CrCoPd6 (P4/mmm)

This crystal was modelled from CrPtPd6 (P4/mmm) by replacing Pt by Co.

Our DFT code relaxed the cell in PBEsol, with our DFT code's soft PAW datasets, plane waves to 420 eV, Gaussian smearing of 0.1 eV. That geometry also served for r2SCAN+SOC (VASP). A copy was also relaxed with the hybrid HSE06 (our DFT code) and the machine-learned potential PET-OMat-S.

Computing times, on virtual CPUs of a shared Intel Xeon server
Method | k-points | One run
PBEsol (our DFT code) | 6×6×9 | 2.2 min on 1 CPU
r2SCAN (our DFT code) | 6×6×9 | 2.3 min on 1 CPU
r2SCAN+SOC (VASP) | 6×6×9 | not given
MS-B86bl (VASP) | 6×6×9 | not given
HSE06 (our DFT code) | 5×5×7 | 1.9 min on 8 CPUs
HSE03 (our DFT code) | 5×5×7 | 1.8 min on 8 CPUs
PET-OMat-S | n/a | under 1 s on 1 CPU
PBEsol+DMFT (w2dynamics) | 10×8×8 | not given
One run is the wall time to compute the 8-atom cell from scratch, at fixed geometry with those k-points, plus any analysis of its bands, orbitals and charges, which differs between methods. DMFT's k-points and times are for primitive cells, which can have fewer atoms, and one run covers its bands and all the iterations of its loop.

HSE06 tends to make a metal's bands too wide and its moments too large, so a GGA is often nearer to measurement. The density of states is a broadened average over interpolated bands, and can be 20% or more from the value at the Fermi level itself. Bulk CrCoPd6 was computed with parallel spins. At its relaxed geometry under PBEsol, the lower of two antiparallel starts ends about 115 meV per magnetic atom lower, so the moment, gap and stability given are not the ground state's.

The crystal is tetragonal (P4/mmm). Its primitive cell in POSCAR format:
CrCoPd6
1.0
5.3986 0 0
0 5.3986 0
0 0 3.8354
Cr Pd Co
1 6 1
Direct
0 0 0
0 0.5 0
0.5 0 0
0.2513 0.2513 0.5
0.7487 0.7487 0.5
0.7487 0.2513 0.5
0.2513 0.7487 0.5
0.5 0.5 0

Formation energy (eV/atom): PBEsol gives 0.029, PET-OMat-S gives −0.013
Spin moment per atom (μB): PBEsol gives 0.74, HSE06 gives 0.95, r2SCAN+SOC gives 0.79
Volume per atom (Å³): PBEsol gives 13.97, PET-OMat-S gives 14.53
Bulk modulus (GPa): PBEsol gives 194, PET-OMat-S gives 112
Density of states at E_F (states/eV per atom): PBEsol gives 1.79, HSE06 gives 0.58, r2SCAN+SOC gives 1.29
Shear modulus (GPa): PBEsol gives 75, PET-OMat-S gives 65

It has no band gap in PBEsol, and the states at the Fermi level are mainly Pd d and Co d. It has none in HSE06 or HSE03 either. Dynamical mean-field theory (PBEsol+DMFT in w2dynamics; U = 7.3 eV and J = 0.88 eV on Co d; U = 4.5 eV and J = 0.7 eV on Cr d; U = 5.1 eV and J = 0.7 eV on Pd d) describes the paramagnet at 600 K. Such results depend on U and J. The paramagnet is a metal whose carriers scatter off the localised d electrons of Co, so no mass enhancement is given. It has unscreened d moments of up to 4.2 μB.

At 0 K, r2SCAN in our DFT code finds a vibration that is very soft or unstable. In PBEsol it is unstable against its elements.